Relaxed structures: Na2LiTe3

Films of Na2LiTe3 with (100) faces were cut to different thicknesses. Each has the bulk's composition, and bare surfaces. Indices refer to the conventional cell of the ordered crystal (Cmcm). The in-plane lattice was held at the bulk's, and all atoms relaxed.

The (100) surface of Na2LiTe3 (Cmcm), 7.0 Å film, relaxed in PBEsol (VASP):
12
Lattice="8.1627 0 0 0 6.1039 0 0 0 17.8915" pbc="T T F"
Na 5.603 0 6.801
Te 0 1.526 6.837
Na 2.56 3.052 6.801
Te 0 4.578 6.837
Li 1.37 0 8.946
Te 4.081 1.526 8.946
Li 6.793 3.052 8.946
Te 4.081 4.578 8.946
Na 5.603 0 11.09
Te 0 1.526 11.054
Na 2.56 3.052 11.09
Te 0 4.578 11.054

The (100) surface of Na2LiTe3 (Cmcm), 14.1 Å film, relaxed in PBEsol (VASP):
24
Lattice="8.1627 0 0 0 6.1039 0 0 0 24.9204" pbc="T T F"
Te 0 1.526 6.765
Te 0 4.578 6.765
Na 5.589 0 6.892
Na 2.574 3.052 6.892
Li 1.447 0 8.858
Li 6.716 3.052 8.858
Te 4.081 1.526 9.049
Te 4.081 4.578 9.049
Te 0 1.526 10.947
Te 0 4.578 10.947
Na 5.426 0 11.477
Na 2.737 3.052 11.477
Na 1.344 0 13.443
Na 6.818 3.052 13.443
Te 4.081 1.526 13.973
Te 4.081 4.578 13.973
Te 0 1.526 15.871
Te 0 4.578 15.871
Li 5.528 0 16.062
Li 2.635 3.052 16.062
Na 1.508 0 18.028
Na 6.655 3.052 18.028
Te 4.081 1.526 18.155
Te 4.081 4.578 18.155

The (100) surface of Na2LiTe3 (Cmcm), 21.1 Å film, relaxed in PBEsol (VASP):
36
Lattice="8.1627 0 0 0 6.1039 0 0 0 31.9493" pbc="T T F"
Na 5.586 0 6.846
Te 0 1.526 6.791
Na 2.576 3.052 6.846
Te 0 4.578 6.791
Li 1.452 0 8.877
Li 6.711 3.052 8.877
Te 4.081 1.526 9.001
Te 4.081 4.578 9.001
Te 0 1.526 10.965
Te 0 4.578 10.965
Na 5.417 0 11.433
Na 2.745 3.052 11.433
Na 1.314 0 13.515
Na 6.849 3.052 13.515
Te 4.081 1.526 13.91
Te 4.081 4.578 13.91
Li 5.582 0 15.975
Te 0 1.526 15.975
Li 2.581 3.052 15.975
Te 0 4.578 15.975
Te 4.081 1.526 18.04
Te 4.081 4.578 18.04
Na 1.314 0 18.434
Na 6.849 3.052 18.434
Na 5.417 0 20.516
Na 2.745 3.052 20.516
Te 0 1.526 20.984
Te 0 4.578 20.984
Te 4.081 1.526 22.948
Te 4.081 4.578 22.948
Li 1.452 0 23.073
Li 6.711 3.052 23.073
Na 5.586 0 25.104
Na 2.576 3.052 25.104
Te 0 1.526 25.159
Te 0 4.578 25.159
